Relaxed structures: Mg2Cd2HgTeSe4

Films of Mg2Cd2HgTeSe4 with (100) faces were cut to different thicknesses. Each has the bulk's composition, and bare surfaces. Indices refer to the conventional cell of the ordered crystal (C2). The in-plane lattice was held at the bulk's, and all atoms relaxed.

The (100) surface of Mg2Cd2HgTeSe4 (C2), 4.8 Å film, relaxed in r2SCAN:
10
Lattice="9.7283 0 0 0 6.1631 0 0 0 16.958" pbc="T T F"
Se 1.552 1.452 6.549
Se 7.909 4.105 7.254
Mg 2.205 5.554 7.73
Cd 6.588 2.285 8.435
Te 4.902 0.095 8.479
Cd 3.215 2.285 8.523
Hg 0.038 2.39 8.479
Mg 7.599 5.554 9.228
Se 1.894 4.105 9.704
Se 8.252 1.452 10.409

The (100) surface of Mg2Cd2HgTeSe4 (C2), 4.8 Å film, relaxed in PBEsol:
10
Lattice="9.6589 0 0 0 6.1227 0 0 0 16.958" pbc="T T F"
Se 1.531 1.465 6.553
Se 7.82 4.057 7.244
Mg 2.16 5.511 7.728
Te 4.867 0.056 8.479
Cd 3.213 2.255 8.486
Cd 6.521 2.255 8.473
Hg 0.037 2.45 8.479
Mg 7.573 5.511 9.23
Se 1.914 4.057 9.714
Se 8.202 1.465 10.405

The (100) surface of Mg2Cd2HgTeSe4 (C2), 9.7 Å film, relaxed in r2SCAN:
20
Lattice="9.7283 0 0 0 6.1631 0 0 0 21.8038" pbc="T T F"
Se 0.744 1.156 6.562
Se 7.869 4.037 7.402
Cd 8.007 1.345 7.613
Mg 2.478 0.086 7.982
Hg 0.57 3.4 8.014
Te 5.155 0.732 8.207
Se 2.348 4.292 9.625
Mg 6.943 5.05 9.556
Se 8.659 0.695 10.265
Cd 4.257 2.319 10.32
Se 6.046 3.777 11.539
Cd 0.72 5.4 11.483
Se 2.629 1.211 12.178
Mg 7.763 1.968 12.248
Te 9.551 3.813 13.597
Hg 4.406 0.319 13.79
Mg 2.499 3.167 13.822
Cd 6.698 4.427 14.191
Se 6.836 0.956 14.402
Se 4.233 4.237 15.242

The (100) surface of Mg2Cd2HgTeSe4 (C2), 9.7 Å film, relaxed in PBEsol:
20
Lattice="9.6589 0 0 0 6.1227 0 0 0 21.8038" pbc="T T F"
Se 0.678 1.147 6.577
Se 7.844 4.041 7.393
Cd 7.89 1.379 7.644
Hg 0.593 3.358 8.028
Mg 2.38 0.132 8.079
Te 5.111 0.689 8.228
Mg 6.919 5.001 9.565
Se 2.344 4.239 9.66
Se 8.629 0.708 10.25
Cd 4.246 2.266 10.328
Cd 0.695 5.327 11.476
Se 5.971 3.769 11.554
Se 2.598 1.178 12.144
Mg 7.681 1.939 12.238
Te 9.49 3.75 13.576
Mg 2.562 3.193 13.725
Hg 4.348 0.297 13.775
Cd 6.71 4.44 14.16
Se 6.756 0.98 14.411
Se 4.264 4.209 15.227

The (100) surface of Mg2Cd2HgTeSe4 (C2), 14.5 Å film, relaxed in r2SCAN (doubtful: the cells may differ in a second way, such as a distortion that only some of them made, so their differences needn't come from the stated change):
30
Lattice="9.7283 0 0 0 6.1631 0 0 0 26.6496" pbc="T T F"
Se 0.817 0.821 6.165
Se 8.064 4.358 7.398
Cd 6.615 2.407 7.724
Mg 2.341 5.928 7.711
Hg 0.379 2.622 7.842
Te 4.883 0.579 8.562
Se 2.047 4.059 9.407
Mg 7.181 5.339 9.607
Se 8.78 1.016 10.299
Cd 3.937 2.506 10.497
Cd 0.93 5.618 11.308
Se 5.996 3.901 11.406
Mg 7.782 2.257 12.289
Se 2.958 0.888 12.364
Te 0.075 3.875 13.325
Hg 4.939 5.516 13.325
Se 6.921 0.888 14.286
Mg 2.096 2.257 14.361
Se 3.883 3.901 15.243
Cd 8.948 5.618 15.342
Cd 5.942 2.506 16.153
Se 1.098 1.016 16.351
Mg 2.697 5.339 17.043
Se 7.831 4.059 17.243
Te 4.996 0.579 18.088
Hg 9.5 2.622 18.808
Cd 3.264 2.407 18.925
Mg 7.538 5.928 18.938
Se 1.815 4.358 19.251
Se 9.061 0.821 20.484

The (100) surface of Mg2Cd2HgTeSe4 (C2), 14.5 Å film, relaxed in PBEsol (doubtful: the cells may differ in a second way, such as a distortion that only some of them made, so their differences needn't come from the stated change):
30
Lattice="9.6589 0 0 0 6.1227 0 0 0 26.6496" pbc="T T F"
Se 0.62 0.768 6.296
Se 8.046 4.35 7.403
Cd 6.582 2.414 7.767
Mg 2.266 5.912 7.77
Hg 0.365 2.588 7.996
Te 4.848 0.569 8.568
Se 2.055 4.016 9.456
Mg 7.155 5.306 9.609
Se 8.746 1.038 10.312
Cd 3.952 2.462 10.496
Cd 0.931 5.582 11.315
Se 5.951 3.891 11.418
Se 2.95 0.872 12.348
Mg 7.721 2.243 12.314
Te 0.075 3.874 13.325
Hg 4.904 5.474 13.325
Se 6.858 0.872 14.302
Mg 2.087 2.243 14.336
Se 3.857 3.891 15.232
Cd 8.877 5.582 15.335
Cd 5.856 2.462 16.154
Se 1.062 1.038 16.338
Mg 2.653 5.306 17.041
Se 7.753 4.016 17.194
Te 4.96 0.569 18.082
Hg 9.443 2.588 18.653
Cd 3.226 2.414 18.882
Mg 7.542 5.912 18.88
Se 1.762 4.35 19.247
Se 9.188 0.768 20.354

The (100) surface of Mg2Cd2HgTeSe4 (C2), 19.4 Å film, relaxed in r2SCAN (doubtful: the cells may differ in a second way, such as a distortion that only some of them made, so their differences needn't come from the stated change):
40
Lattice="9.7283 0 0 0 6.1631 0 0 0 31.4954" pbc="T T F"
Se 0.8 0.844 6.163
Se 8.062 4.369 7.374
Cd 6.612 2.418 7.698
Mg 2.325 5.947 7.704
Hg 0.39 2.645 7.849
Te 4.874 0.596 8.541
Se 2.043 4.086 9.412
Mg 7.176 5.352 9.577
Se 8.777 1.024 10.277
Cd 3.935 2.517 10.479
Cd 0.923 5.647 11.318
Se 5.998 3.914 11.378
Mg 7.783 2.265 12.265
Se 2.948 0.926 12.367
Te 0.071 3.878 13.32
Hg 4.915 5.512 13.29
Se 6.887 0.906 14.248
Mg 2.135 2.336 14.363
Se 3.931 3.95 15.256
Cd 8.812 5.579 15.32
Se 1.121 0.868 16.24
Cd 5.969 2.497 16.176
Mg 2.917 5.418 17.133
Se 7.894 3.988 17.247
Te 4.981 0.797 18.176
Hg 0.137 2.431 18.205
Se 2.104 4.008 19.128
Mg 6.998 5.347 19.23
Se 8.782 0.832 20.117
Cd 4.129 2.565 20.177
Cd 1.117 5.599 21.016
Se 6.003 4.106 21.218
Mg 7.604 2.271 21.918
Se 3.009 1.005 22.083
Te 0.178 3.677 22.955
Hg 4.662 5.727 23.647
Mg 2.727 2.865 23.791
Cd 8.168 5.499 23.797
Se 6.718 1.288 24.121
Se 4.252 3.926 25.332

The (100) surface of Mg2Cd2HgTeSe4 (C2), 19.4 Å film, relaxed in PBEsol (doubtful: the cells may differ in a second way, such as a distortion that only some of them made, so their differences needn't come from the stated change):
40
Lattice="9.6589 0 0 0 6.1227 0 0 0 31.4954" pbc="T T F"
Se 0.616 0.791 6.299
Se 8.044 4.359 7.39
Cd 6.579 2.425 7.759
Mg 2.256 5.929 7.775
Hg 0.371 2.609 8.003
Te 4.842 0.584 8.566
Se 2.051 4.04 9.47
Mg 7.153 5.318 9.593
Se 8.749 1.043 10.301
Cd 3.949 2.476 10.495
Cd 0.928 5.604 11.336
Se 5.957 3.902 11.404
Mg 7.729 2.25 12.299
Se 2.936 0.913 12.366
Te 0.076 3.873 13.333
Hg 4.88 5.481 13.294
Se 6.829 0.891 14.274
Mg 2.129 2.32 14.366
Se 3.922 3.935 15.251
Cd 8.751 5.545 15.322
Se 1.094 0.874 16.244
Cd 5.924 2.484 16.173
Mg 2.887 5.381 17.13
Se 7.845 3.952 17.222
Te 4.94 0.811 18.163
Hg 0.136 2.419 18.201
Se 2.08 3.975 19.129
Mg 6.946 5.311 19.196
Se 8.718 0.841 20.091
Cd 4.088 2.543 20.159
Cd 1.067 5.537 21
Se 5.926 4.105 21.195
Mg 7.522 2.257 21.902
Se 2.965 0.978 22.025
Te 0.174 3.646 22.929
Hg 4.645 5.671 23.493
Mg 2.76 2.868 23.72
Cd 8.096 5.486 23.737
Se 6.631 1.298 24.105
Se 4.4 3.852 25.197
